Ti4InAl3 (Cmmm)

This crystal was built from Ti4GaAl3 (Cmmm; itself made from TiAl by substitution) by replacing Ga by In.

r2SCAN: meta-GGA DFT (VASP), gave the structure
PBEsol: plane-wave DFT (VASP), relaxed for itself
PET-OMAD-S: machine-learned potential, relaxed for itself
revTPSS: meta-GGA DFT (VASP), at the r2SCAN geometry

Computing times, on virtual CPUs of a shared server
Method | k-points | One run
r2SCAN (VASP) | 7×7×9 | 4.5 min on 2 CPUs
PBEsol (VASP) | 7×7×9 | 2.6 min on 1 CPU
revTPSS (VASP) | 7×7×9 | 7.5 min on 2 CPUs
PET-OMAD-S | n/a | under 1 s on 1 CPU
One run is the wall time to compute the 8-atom cell from scratch, at fixed geometry with those k-points, plus any analysis of its bands, orbitals and charges, which differs between methods.

The density of states is a broadened average over interpolated bands, and can be 20% or more from the value at the Fermi level itself.

The crystal is orthorhombic (Cmmm). Its primitive cell in JSON:
{"lattice_angstrom": [[2.8534, -5.7029, 0.0], [2.8534, 5.7029, 0.0], [0.0, 0.0, 4.1263]], "species": ["Al", "Al", "Al", "Ti", "Ti", "Ti", "Ti", "In"], "fractional": [[0.2535, 0.7465, 0.0], [0.5, 0.5, 0.0], [0.7465, 0.2535, 0.0], [0.8729, 0.617, 0.5], [0.1271, 0.383, 0.5], [0.383, 0.1271, 0.5], [0.617, 0.8729, 0.5], [0.0, 0.0, 0.0]]}

At 0 K, PET-OMAD-S finds no imaginary vibration in a supercell of 64 atoms.

Formation energy (eV/atom): r2SCAN gives −0.391, PBEsol gives −0.355, PET-OMAD-S gives −0.350
Volume per atom (Å³): r2SCAN gives 16.79, PBEsol gives 16.43, PET-OMAD-S gives 16.43
Bulk modulus (GPa): PET-OMAD-S gives 109
Density of states at E_F (states/eV per atom): r2SCAN gives 0.78, PBEsol gives 0.89, revTPSS gives 0.87

It has no band gap in r2SCAN, and the states at the Fermi level are mainly Ti d.